Relaxed structures: Ge2Si3C5

In Ge2Si3C5, every Ge atom was replaced by Sn or Hf. Each began in the structure of Ge2Si3C5, and the atoms and the lattice relaxed within its symmetry.

Ge2Si3C5 (R3m), unstable to distortion according to a learned potential, relaxed in rev-vdW-DF2 (VASP):
{"group": "R3m", "cell": {"a": 2.991, "c": 46.529}, "sites": [["C", "3a", 0, 0, 0.1023], ["C", "3a", 0, 0, 0.2309], ["C", "3a", 0, 0, 0.715], ["C", "3a", 0, 0, 0.8529], ["C", "3a", 0, 0, 0.886], ["Ge", "3a", 0, 0, 0.4524], ["Ge", "3a", 0, 0, 0.6716], ["Si", "3a", 0, 0, 0.0619], ["Si", "3a", 0, 0, 0.2723], ["Si", "3a", 0, 0, 0.5046]]}

Ge2Si3C5 (R3m), unstable to distortion according to a learned potential, relaxed in optB88-vdW (CP2K):
{"group": "R3m", "cell": {"a": 3.015, "c": 47.049}, "sites": [["C", "3a", 0, 0, 0.1027], ["C", "3a", 0, 0, 0.2302], ["C", "3a", 0, 0, 0.7163], ["C", "3a", 0, 0, 0.8522], ["C", "3a", 0, 0, 0.8852], ["Ge", "3a", 0, 0, 0.4525], ["Ge", "3a", 0, 0, 0.6727], ["Si", "3a", 0, 0, 0.0627], ["Si", "3a", 0, 0, 0.2711], ["Si", "3a", 0, 0, 0.5044]]}

Sn2Si3C5 (R3m), unstable to distortion according to a learned potential, relaxed in rev-vdW-DF2 (VASP):
{"group": "R3m", "cell": {"a": 3.093, "c": 48.24}, "sites": [["C", "3a", 0, 0, 0.113], ["C", "3a", 0, 0, 0.145], ["C", "3a", 0, 0, 0.2849], ["C", "3a", 0, 0, 0.7682], ["C", "3a", 0, 0, 0.901], ["Si", "3a", 0, 0, 0.4918], ["Si", "3a", 0, 0, 0.7282], ["Si", "3a", 0, 0, 0.9396], ["Sn", "3a", 0, 0, 0.3321], ["Sn", "3a", 0, 0, 0.5462]]}

Sn2Si3C5 (R3m), unstable to distortion according to a learned potential, relaxed in optB88-vdW (CP2K):
{"group": "R3m", "cell": {"a": 3.128, "c": 49.302}, "sites": [["C", "3a", 0, 0, 0.1001], ["C", "3a", 0, 0, 0.2301], ["C", "3a", 0, 0, 0.7174], ["C", "3a", 0, 0, 0.8538], ["C", "3a", 0, 0, 0.8853], ["Si", "3a", 0, 0, 0.0622], ["Si", "3a", 0, 0, 0.2692], ["Si", "3a", 0, 0, 0.5074], ["Sn", "3a", 0, 0, 0.4538], ["Sn", "3a", 0, 0, 0.6706]]}

Hf2Si3C5 (R3m), unstable to distortion according to a learned potential, relaxed in optB88-vdW (CP2K):
{"group": "R3m", "cell": {"a": 3.086, "c": 46.164}, "sites": [["C", "3a", 0, 0, 0.1063], ["C", "3a", 0, 0, 0.1392], ["C", "3a", 0, 0, 0.2927], ["C", "3a", 0, 0, 0.7607], ["C", "3a", 0, 0, 0.9057], ["Hf", "3a", 0, 0, 0.3401], ["Hf", "3a", 0, 0, 0.5501], ["Si", "3a", 0, 0, 0.4882], ["Si", "3a", 0, 0, 0.7202], ["Si", "3a", 0, 0, 0.9468]]}

Sn2Si3C5 (R3m), held on the lattice of Ge2Si3C5, relaxed in rev-vdW-DF2 (VASP):
{"group": "R3m", "cell": {"a": 2.991, "c": 46.521}, "sites": [["C", "3a", 0, 0, 0.0979], ["C", "3a", 0, 0, 0.2333], ["C", "3a", 0, 0, 0.7129], ["C", "3a", 0, 0, 0.8559], ["C", "3a", 0, 0, 0.8888], ["Si", "3a", 0, 0, 0.0587], ["Si", "3a", 0, 0, 0.2741], ["Si", "3a", 0, 0, 0.5086], ["Sn", "3a", 0, 0, 0.4543], ["Sn", "3a", 0, 0, 0.6655]]}

Sn2Si3C5 (R3m), held on the lattice of Ge2Si3C5, relaxed in optB88-vdW (CP2K):
{"group": "R3m", "cell": {"a": 3.015, "c": 47.059}, "sites": [["C", "3a", 0, 0, 0.1118], ["C", "3a", 0, 0, 0.1447], ["C", "3a", 0, 0, 0.286], ["C", "3a", 0, 0, 0.7672], ["C", "3a", 0, 0, 0.9016], ["Si", "3a", 0, 0, 0.4916], ["Si", "3a", 0, 0, 0.7267], ["Si", "3a", 0, 0, 0.9406], ["Sn", "3a", 0, 0, 0.3338], ["Sn", "3a", 0, 0, 0.546]]}
